Crystal record: MgCdZn2Te4 (P-4m2)

The starting structure is that of CdTe (F-43m), with 1/2 of the Cd replaced by Zn and 1/4 of the Cd replaced by Mg in one ordered arrangement.

How was it computed?
We optimised the atoms and lattice with plane-wave r2SCAN in our DFT code, keeping the symmetry. We then ran the hybrid HSE06 (VASP) on the result. For comparison we relaxed it with PBE (our DFT code) and the machine-learned potential MACE-MPA-0.

Computing times, on virtual CPUs of a shared Intel Xeon (Granite Rapids) server
Method | k-points | One run
r2SCAN (our DFT code) | 6×6×2 | 2 min on 1 CPU
r2SCAN (VASP) | 6×6×2 | not given
PBE (our DFT code) | 6×6×2 | 70 s on 1 CPU
SCAN (VASP) | 6×6×2 | not given
HSE06 (VASP) | 3×3×1 | not given
MACE-MPA-0 | n/a | under 1 s on 1 CPU
One run is the wall time to compute the 8-atom cell from scratch, at fixed geometry with those k-points, plus any analysis of its bands, orbitals and charges, which differs between methods.

Spin-orbit coupling is left out of the properties listed below, though the crystal holds Te.

Where are the atoms?
Tetragonal, P-4m2 (No. 115), with a = 4.448 Å, c = 12.725 Å
Mg 1c (1/2, 1/2, 1/2)
Zn 2e (0, 0, 0.2518)
Cd 1b (1/2, 1/2, 0)
Te 2g (0, 1/2, 0.1361), 2g (1/2, 0, 0.3685)

Mg has 4 Te at 2.78 Å; Zn has 4 Te at 2.67 Å; Cd has 4 Te at 2.82 Å.

What is known of its stability?
At 0 K, PBE finds no imaginary vibration at the zone centre.

What does the calculation predict?
Band gap (eV): r2SCAN gives 1.71, HSE06 gives 2.06, PBE gives 1.09
Formation energy (eV/atom): r2SCAN gives −0.672, PBE gives −0.553, MACE-MPA-0 gives −0.582
Volume per atom (Å³): r2SCAN gives 31.47, PBE gives 32.36, MACE-MPA-0 gives 32.68
Bulk modulus (GPa): PBE gives 38, MACE-MPA-0 gives 39
Harmonic-mean electron mass (m_e): r2SCAN gives 0.131, PBE gives 0.095
Harmonic-mean hole mass (m_e): r2SCAN gives 0.28, PBE gives 0.22
Shear modulus (GPa): PBE gives 17, MACE-MPA-0 gives 15

In r2SCAN the gap is direct; the valence edge is mainly Te p; the conduction edge is mainly Zn s and Te s.